Relaxed structures: BaTi2ZrO6

In BaTi2ZrO6, every Zr atom was replaced by Sn, Hf or Pb. Each began in the structure of BaTi2ZrO6, and the atoms and the lattice relaxed within its symmetry.

BaTi2ZrO6 (P4/mmm), unstable to distortion according to a learned potential, relaxed in PBEsol (VASP):
{"group": "P4/mmm", "cell": {"a": 3.906, "c": 7.664}, "sites": [["Ba", "1d", 0.5, 0.5, 0.5], ["O", "1a", 0, 0, 0], ["O", "1b", 0, 0, 0.5], ["O", "4i", 0, 0.5, 0.2161], ["Ti", "2g", 0, 0, 0.2401], ["Zr", "1c", 0.5, 0.5, 0]]}

BaTi2SnO6 (P4/mmm), unstable to distortion according to a learned potential, relaxed in r2SCAN (VASP):
{"group": "P4/mmm", "cell": {"a": 3.963, "c": 7.907}, "sites": [["Ba", "1d", 0.5, 0.5, 0.5], ["O", "1a", 0, 0, 0], ["O", "1b", 0, 0, 0.5], ["O", "4i", 0, 0.5, 0.2443], ["Sn", "1c", 0.5, 0.5, 0], ["Ti", "2g", 0, 0, 0.2454]]}

BaTi2HfO6 (P4/mmm), unstable to distortion according to a learned potential, relaxed in r2SCAN (VASP):
{"group": "P4/mmm", "cell": {"a": 3.927, "c": 7.684}, "sites": [["Ba", "1d", 0.5, 0.5, 0.5], ["Hf", "1c", 0.5, 0.5, 0], ["O", "1a", 0, 0, 0], ["O", "1b", 0, 0, 0.5], ["O", "4i", 0, 0.5, 0.21], ["Ti", "2g", 0, 0, 0.2384]]}

BaTi2PbO6 (P4/mmm), unstable to distortion according to a learned potential, relaxed in r2SCAN (VASP):
{"group": "P4/mmm", "cell": {"a": 3.971, "c": 7.93}, "sites": [["Ba", "1d", 0.5, 0.5, 0.5], ["O", "1a", 0, 0, 0], ["O", "1b", 0, 0, 0.5], ["O", "4i", 0, 0.5, 0.2463], ["Pb", "1c", 0.5, 0.5, 0], ["Ti", "2g", 0, 0, 0.2466]]}
